Relaxed structures: BaAgAlGa2

In BaAgAlGa2, a fraction x of the Ga atoms was replaced by Sn. Every composition used one cell of 10 atoms with 4 of these sites, and the atoms and the lattice relaxed.

BaAgAlGa2 (C2), relaxed in r2SCAN (VASP):
{"group": "C2", "cell": {"a": 6.292, "b": 11.548, "c": 4.439, "beta": 134.67}, "sites": [["Ag", "2a", 0, 0.3743, 0], ["Al", "2b", 0, 0.2466, 0.5], ["Ba", "2a", 0, 0.0002, 0], ["Ga", "2a", 0, 0.6155, 0], ["Ga", "2b", 0, 0.7468, 0.5]]}

BaAgAlGa2 (C2), relaxed in PBEsol (VASP):
{"group": "C2", "cell": {"a": 6.254, "b": 11.335, "c": 4.41, "beta": 134.68}, "sites": [["Ag", "2a", 0, 0.3748, 0], ["Al", "2b", 0, 0.247, 0.5], ["Ba", "2a", 0, 0.0016, 0], ["Ga", "2a", 0, 0.6128, 0], ["Ga", "2b", 0, 0.7473, 0.5]]}

Ba2Ag2Al2Ga3Sn (C2), relaxed in PBEsol (VASP):
{"group": "C2", "cell": {"a": 6.391, "b": 11.365, "c": 6.383, "beta": 90.41}, "sites": [["Ag", "2a", 0, 0.6292, 0], ["Ag", "2b", 0, 0.1309, 0.5], ["Al", "4c", 0.2261, 0.7493, 0.2714], ["Ba", "2a", 0, 0.0064, 0], ["Ba", "2b", 0, 0.4938, 0.5], ["Ga", "2b", 0, 0.9001, 0.5], ["Ga", "4c", 0.2258, 0.7479, 0.7275], ["Sn", "2a", 0, 0.3781, 0]]}

BaAgAlGaSn (C2), relaxed in r2SCAN (VASP):
{"group": "C2", "cell": {"a": 6.523, "b": 11.764, "c": 4.574, "beta": 134.33}, "sites": [["Ag", "2b", 0, 0.6326, 0.5], ["Al", "2a", 0, 0.7476, 0], ["Ba", "2b", 0, 0.0078, 0.5], ["Ga", "2a", 0, 0.2409, 0], ["Sn", "2b", 0, 0.3876, 0.5]]}

BaAgAlGaSn (C2), relaxed in PBEsol (VASP):
{"group": "C2", "cell": {"a": 6.488, "b": 11.484, "c": 4.556, "beta": 134.45}, "sites": [["Ag", "2a", 0, 0.6337, 0], ["Al", "2b", 0, 0.7466, 0.5], ["Ba", "2a", 0, 0.0047, 0], ["Ga", "2b", 0, 0.2411, 0.5], ["Sn", "2a", 0, 0.3903, 0]]}

Ba2Ag2Al2GaSn3 (C2), relaxed in PBEsol (VASP):
{"group": "C2", "cell": {"a": 6.661, "b": 11.346, "c": 6.658, "beta": 90.82}, "sites": [["Ag", "4c", 0.2425, 0.8848, 0.2576], ["Al", "2a", 0, 0.9951, 0], ["Al", "2b", 0, 0.4948, 0.5], ["Ba", "4c", 0.2453, 0.7517, 0.7513], ["Ga", "2b", 0, 0.9903, 0.5], ["Sn", "2a", 0, 0.4959, 0], ["Sn", "4c", 0.2383, 0.142, 0.7397]]}

BaAgAlSn2 (C2), relaxed in r2SCAN (VASP):
{"group": "C2", "cell": {"a": 6.809, "b": 11.66, "c": 4.813, "beta": 134.92}, "sites": [["Ag", "2a", 0, 0.6324, 0], ["Al", "2b", 0, 0.2437, 0.5], ["Ba", "2a", 0, 0.0004, 0], ["Sn", "2a", 0, 0.3931, 0], ["Sn", "2b", 0, 0.7469, 0.5]]}

BaAgAlSn2 (C2), relaxed in PBEsol (VASP):
{"group": "C2", "cell": {"a": 6.759, "b": 11.434, "c": 4.771, "beta": 134.85}, "sites": [["Ag", "2a", 0, 0.3664, 0], ["Al", "2b", 0, 0.2565, 0.5], ["Ba", "2a", 0, 0.0016, 0], ["Sn", "2a", 0, 0.6051, 0], ["Sn", "2b", 0, 0.754, 0.5]]}
